Relaxed structures: Cd5ZnO6

In Cd5ZnO6, one O atom in 18 (site 1 of 2) was replaced by H or As. All runs used one cell of 36 atoms, in which the atoms and the lattice relaxed.

Cd5ZnO6 (C2/m), relaxed in r2SCAN+rVV10+SOC:
{"group": "C2/m", "cell": {"a": 5.658, "b": 9.819, "c": 5.65, "beta": 109.45}, "sites": [["Cd", "2a", 0, 0, 0], ["Cd", "4g", 0, 0.3337, 0], ["Cd", "4h", 0, 0.1668, 0.5], ["O", "4i", 0.2331, 0.5, 0.2686], ["O", "8j", 0.2406, 0.3413, 0.744], ["Zn", "2d", 0, 0.5, 0.5]]}

H substituting for O (site 1 of 2) in Cd5ZnO6 (C2/m), 1 in 18, relaxed in r2SCAN:
36
Lattice="-0.9402 -4.9309 -5.3596 -0.9402 4.9309 -5.3596 7.6221 0 -5.3913" pbc="T T T"
O 3.73 0 -14.633
Cd 4.787 -1.648 -13.418
Zn 1.937 0 -13.411
Cd 4.787 1.648 -13.418
O 0.161 0 -12.158
O 2.837 -1.568 -12.126
O 2.837 1.568 -12.126
H 5.587 0 -12.039
Cd 3.797 0 -10.723
O 4.845 -1.572 -9.39
O 4.845 1.572 -9.39
O -0.873 -1.507 -9.28
O 1.872 0 -9.345
O -0.873 1.507 -9.28
Zn 0.192 0 -8.168
Cd 2.891 -1.66 -8.058
Zn 5.708 0 -8.093
Cd 2.891 1.66 -8.058
O 0.851 -1.504 -6.763
O 3.977 0 -6.846
O 0.851 1.504 -6.763
O 6.646 -1.609 -6.743
O 6.646 1.609 -6.743
Cd 1.912 -3.272 -5.391
Cd 4.771 -1.629 -5.379
Cd 1.922 0 -5.377
Cd 4.771 1.629 -5.379
Cd 1.912 3.272 -5.391
Cd -0.928 -1.663 -5.339
Cd -0.928 1.663 -5.339
O 2.899 -1.575 -4.013
O 2.899 1.575 -4.013
O -0.165 0 -3.933
Cd 0.961 -1.639 -2.688
Cd 0.961 1.639 -2.688
Cd 0 0 -0.002

H substituting for O (site 1 of 2) in Cd5ZnO6 (C2/m), 1 in 18, relaxed in PBEsol:
36
Lattice="-0.9356 -4.9124 -5.3404 -0.9356 4.9124 -5.3404 7.5978 0 -5.3742" pbc="T T T"
O 3.713 0 -14.578
Cd 4.781 -1.632 -13.364
Zn 1.933 0 -13.364
Cd 4.781 1.632 -13.364
O 2.827 -1.563 -12.085
O 0.168 0 -12.119
O 2.827 1.563 -12.085
H 5.559 0 -12.005
Cd 3.799 0 -10.691
O 4.836 -1.571 -9.356
O 4.836 1.571 -9.356
O 1.876 0 -9.314
O -0.867 -1.497 -9.244
O -0.867 1.497 -9.244
Zn 0.191 0 -8.137
Zn 5.695 0 -8.061
Cd 2.886 -1.653 -8.032
Cd 2.886 1.653 -8.032
O 3.969 0 -6.825
O 6.624 -1.597 -6.724
O 0.843 -1.495 -6.739
O 0.843 1.495 -6.739
O 6.624 1.597 -6.724
Cd 1.907 -3.258 -5.372
Cd 4.756 -1.625 -5.36
Cd 1.918 0 -5.361
Cd 4.756 1.625 -5.36
Cd 1.907 3.258 -5.372
Cd -0.927 -1.654 -5.324
Cd -0.927 1.654 -5.324
O 2.889 -1.568 -4
O 2.889 1.568 -4
O -0.168 0 -3.916
Cd 0.958 -1.632 -2.68
Cd 0.958 1.632 -2.68
Cd 0.001 0 -0.001

H substituting for O (site 1 of 2) in Cd5ZnO6 (C2/m), 1 in 18, relaxed in r2SCAN+rVV10+SOC:
36
Lattice="-0.9355 -4.91 -5.3375 -0.9355 4.91 -5.3375 7.5928 0 -5.3705" pbc="T T T"
O 3.721 0 -14.578
Cd 4.773 -1.637 -13.361
Zn 1.929 0 -13.358
Cd 4.773 1.637 -13.361
O 2.829 -1.559 -12.077
O 0.159 0 -12.104
O 2.829 1.559 -12.077
H 5.584 0 -11.997
Cd 3.783 0 -10.676
O 4.829 -1.565 -9.35
O 1.863 0 -9.308
O 4.829 1.565 -9.35
O -0.868 -1.502 -9.243
O -0.868 1.502 -9.243
Zn 0.185 0 -8.13
Zn 5.691 0 -8.055
Cd 2.88 -1.652 -8.024
Cd 2.88 1.652 -8.024
O 3.955 0 -6.812
O 6.616 -1.595 -6.724
O 0.848 -1.5 -6.737
O 0.848 1.5 -6.737
O 6.616 1.595 -6.724
Cd 1.904 -3.255 -5.368
Cd 4.752 -1.625 -5.357
Cd 1.915 0 -5.355
Cd 4.752 1.625 -5.357
Cd 1.904 3.255 -5.368
Cd -0.926 -1.656 -5.321
Cd -0.926 1.656 -5.321
O 2.892 -1.565 -3.992
O 2.892 1.565 -3.992
O -0.157 0 -3.924
Cd 0.957 -1.63 -2.679
Cd 0.957 1.63 -2.679
Cd 0.001 0 -0.003

H substituting for O (site 1 of 2) in Cd5ZnO6 (C2/m), 1 in 18, relaxed in HSE06:
36
Lattice="-0.9395 -4.9329 -5.3621 -0.9395 4.9329 -5.3621 7.6347 0 -5.397" pbc="T T T"
O 3.754 0 -14.648
Zn 1.946 0 -13.42
O 0.154 0 -12.158
O 2.848 -1.571 -12.136
O 2.848 1.571 -12.136
H 5.599 0 -12.046
Cd 3.806 0 -10.735
O 4.85 -1.579 -9.405
O 1.882 0 -9.351
O 4.85 1.579 -9.405
O -0.876 -1.513 -9.285
O -0.876 1.513 -9.285
Zn 0.198 0 -8.172
Cd 5.735 -3.278 -8.068
Cd 2.898 -1.661 -8.065
Zn 5.715 0 -8.108
Cd 2.898 1.661 -8.065
Cd 5.735 3.278 -8.068
Cd 0.024 -3.291 -8.048
Cd 0.024 3.291 -8.048
O 3.992 0 -6.858
O 0.857 -1.509 -6.755
O 0.857 1.509 -6.755
O 6.663 -1.623 -6.737
O 6.663 1.623 -6.737
Cd 1.92 -3.277 -5.395
Cd 4.779 -1.626 -5.387
Cd 1.923 0 -5.378
Cd 4.779 1.626 -5.387
Cd 1.92 3.277 -5.395
Cd -0.925 -1.662 -5.337
Cd -0.925 1.662 -5.337
O 2.903 -1.578 -4.023
O 2.903 1.578 -4.023
O -0.169 0 -3.928
Cd 0.001 0 -0.001

As substituting for O (site 1 of 2) in Cd5ZnO6 (C2/m), 1 in 18, relaxed in r2SCAN:
36
Lattice="-1.0075 -5.0094 -5.432 -1.0075 5.0094 -5.432 7.6406 0 -5.3719" pbc="T T T"
Cd 5.622 0 -16.181
As 5.819 0 -12.363
O 0.059 0 -12.321
O 2.701 -1.631 -12.174
O 2.701 1.631 -12.174
Cd 3.647 0 -10.773
O 4.691 -1.627 -9.434
O 1.741 0 -9.412
O 4.691 1.627 -9.434
Cd 5.555 -3.208 -8.181
Cd 5.555 3.208 -8.181
Cd -0.07 -3.33 -8.094
Cd 2.838 -1.694 -8.109
Zn 0.279 0 -8.105
Cd 2.838 1.694 -8.109
Cd -0.07 3.33 -8.094
Zn 5.769 0 -7.984
O 3.934 0 -6.885
O 0.971 -1.591 -6.825
O 6.626 -1.527 -6.764
O 6.626 1.527 -6.764
O 0.971 1.591 -6.825
Cd 1.872 -3.336 -5.436
Cd 4.727 -1.652 -5.417
Cd 1.887 0 -5.362
Cd 4.727 1.652 -5.417
Cd 1.872 3.336 -5.436
Cd -0.947 -1.723 -5.326
Cd -0.947 1.723 -5.326
O -0.004 -3.316 -4.169
O -0.004 3.316 -4.169
O 2.854 -1.599 -4.01
O 5.484 0 -3.954
O 2.854 1.599 -4.01
O -0.155 0 -3.89
Zn 3.76 0 -2.727

As substituting for O (site 1 of 2) in Cd5ZnO6 (C2/m), 1 in 18, relaxed in PBEsol:
36
Lattice="-0.9816 -4.9785 -5.407 -0.9816 4.9785 -5.407 7.6429 0 -5.384" pbc="T T T"
Cd 5.661 0 -16.149
O 0.123 0 -12.281
As 5.852 0 -12.301
O 2.746 -1.622 -12.141
O 2.746 1.622 -12.141
Cd 3.683 0 -10.746
O -0.928 -1.633 -9.525
O -0.928 1.633 -9.525
O 4.745 -1.584 -9.388
O 1.788 0 -9.397
O 4.745 1.584 -9.388
Cd 5.572 -3.19 -8.159
Zn 0.249 0 -8.167
Cd 5.572 3.19 -8.159
Cd -0.033 -3.314 -8.058
Cd 2.85 -1.677 -8.091
Cd 2.85 1.677 -8.091
Cd -0.033 3.314 -8.058
Zn 5.749 0 -8.026
O 3.935 0 -6.872
O 0.968 -1.579 -6.818
O 6.635 -1.522 -6.758
O 6.635 1.522 -6.758
O 0.968 1.579 -6.818
Cd 1.897 -3.308 -5.435
Cd 4.738 -1.642 -5.416
Cd 1.89 0 -5.369
Cd 4.738 1.642 -5.416
Cd 1.897 3.308 -5.435
Cd -0.903 -1.743 -5.285
Cd -0.903 1.743 -5.285
O 2.872 -1.587 -4.013
O 5.498 0 -3.956
O 2.872 1.587 -4.013
O -0.129 0 -3.879
Zn 3.761 0 -2.742

As substituting for O (site 1 of 2) in Cd5ZnO6 (C2/m), 1 in 18, relaxed in r2SCAN+rVV10+SOC:
36
Lattice="-0.9831 -4.9762 -5.4024 -0.9831 4.9762 -5.4024 7.6335 0 -5.3757" pbc="T T T"
Cd 5.652 0 -16.138
O 0.095 0 -12.255
As 5.835 0 -12.283
Cd 3.669 0 -10.729
O -0.936 -1.641 -9.515
O -0.936 1.641 -9.515
O 4.739 -1.577 -9.375
O 1.772 0 -9.379
O 4.739 1.577 -9.375
Cd 5.57 -3.19 -8.155
Cd 5.57 3.19 -8.155
Cd -0.035 -3.312 -8.053
Cd 2.843 -1.677 -8.082
Zn 0.237 0 -8.146
Cd 2.843 1.677 -8.082
Cd -0.035 3.312 -8.053
Zn 5.739 0 -8.02
O 0.969 -1.589 -6.801
O 6.615 -1.518 -6.759
O 3.908 0 -6.849
O 6.615 1.518 -6.759
O 0.969 1.589 -6.801
O 3.715 -3.367 -6.739
O 3.715 3.367 -6.739
Cd 1.893 -3.307 -5.425
Cd 4.733 -1.644 -5.412
Cd 1.892 0 -5.361
Cd 4.733 1.644 -5.412
Cd 1.893 3.307 -5.425
Cd -0.905 -1.739 -5.286
Cd -0.905 1.739 -5.286
O 2.88 -1.587 -4.004
O 5.512 0 -3.967
O 2.88 1.587 -4.004
O -0.111 0 -3.887
Zn 3.769 0 -2.724

As substituting for O (site 1 of 2) in Cd5ZnO6 (C2/m), 1 in 18, relaxed in HSE06:
36
Lattice="-1.0329 -5.0424 -5.4485 -1.0329 5.0424 -5.4485 7.6098 0 -5.3468" pbc="T T T"
O 0.009 0 -12.352
As 5.764 0 -12.398
O 2.658 -1.679 -12.157
O 2.658 1.679 -12.157
Cd -2.045 0 -10.82
Cd 3.599 0 -10.785
O 4.594 -1.715 -9.478
O 4.594 1.715 -9.478
O 1.71 0 -9.439
Cd 5.502 -3.229 -8.172
Cd 5.502 3.229 -8.172
Cd -0.117 -3.341 -8.113
Cd 2.816 -1.706 -8.108
Zn 0.318 0 -8.065
Cd 2.816 1.706 -8.108
Cd -0.117 3.341 -8.113
Zn 5.804 0 -7.877
O 3.951 0 -6.9
O 0.963 -1.585 -6.834
O 0.963 1.585 -6.834
O 6.627 -1.535 -6.733
O 6.627 1.535 -6.733
Cd 1.842 -3.363 -5.441
Cd 4.694 -1.653 -5.402
Cd 4.694 1.653 -5.402
Cd 1.842 3.363 -5.441
Cd -1.006 -1.717 -5.346
Cd 1.838 0 -5.345
Cd -1.006 1.717 -5.346
O -0.048 -3.302 -4.218
O -0.048 3.302 -4.218
O 2.794 -1.596 -4.003
O 2.794 1.596 -4.003
O -0.211 0 -3.898
O 5.435 0 -3.922
Zn 3.698 0 -2.76
